Orthorhombic Ti3HfC3 from first principles

Ti3HfC3 was built from Ti3VC3 (Cmcm) by replacing V by Hf.

How was it computed?
r2SCAN: meta-GGA DFT (our DFT code), gave the structure
HSE06: hybrid DFT (our DFT code), relaxed for itself
PBEsol: plane-wave DFT (our DFT code), relaxed for itself

Computing times, on virtual CPUs of a shared AMD EPYC server
Method | k-points | One run
r2SCAN (our DFT code) | 5×5×7 | 56 s on 1 CPU
PBEsol (our DFT code) | 5×5×7 | 34 s on 1 CPU
revTPSS (VASP) | 5×5×7 | not given
HISS (our DFT code) | 5×5×7 | 97 s on 6 CPUs
HSE06 (our DFT code) | 5×5×7 | 76 s on 6 CPUs
One run is the wall time to compute the 14-atom cell from scratch, at fixed geometry with those k-points, plus any analysis of its bands, orbitals and charges, which differs between methods.

The formation energy's elemental references include diamond-cubic C. HSE06 tends to make a metal's bands too wide and its moments too large, so a GGA is often nearer to measurement. The density of states is a broadened average over interpolated bands, and can be 20% or more from the value at the Fermi level itself.

Where are the atoms?
The crystal is orthorhombic (Cmcm). Its primitive cell in extended XYZ format, in Å:
14
Lattice="4.4504 -4.4102 0 4.4504 4.4102 0 0 0 4.3207" pbc="T T T"
C 4.45 3.314 3.241
C 4.45 -3.314 1.08
C 6.703 1.108 3.241
C 2.198 -1.108 1.08
C 6.703 -1.108 1.08
C 2.198 1.108 3.241
Ti 4.45 -3.403 3.241
Ti 4.45 3.403 1.08
Ti 6.8 -1.096 3.241
Ti 2.1 1.096 1.08
Ti 6.8 1.096 1.08
Ti 2.1 -1.096 3.241
Hf 4.45 1.141 3.241
Hf 4.45 -1.141 1.08

What does the calculation predict?
Property | r2SCAN | HSE06 | PBEsol
Formation energy (eV/atom) | −0.927 | −0.905 | −0.832
Volume per atom (Å³) | 12.11 | 11.98 | 11.84
Bulk modulus (GPa) | 210 | n/a | 213
Density of states within 0.4 eV of E_F (states/eV per atom) | 0.38 | 0.31 | 0.40
Shear modulus (GPa) | 141 | n/a | 141
Debye temperature from elasticity (K) | 644 | n/a | 642

It has no band gap in r2SCAN, and the states at the Fermi level are mainly Ti d and Hf d. It has none in HISS or HSE06 either.

What is known of its stability?
At 0 K, PBEsol finds no imaginary vibration at the zone centre.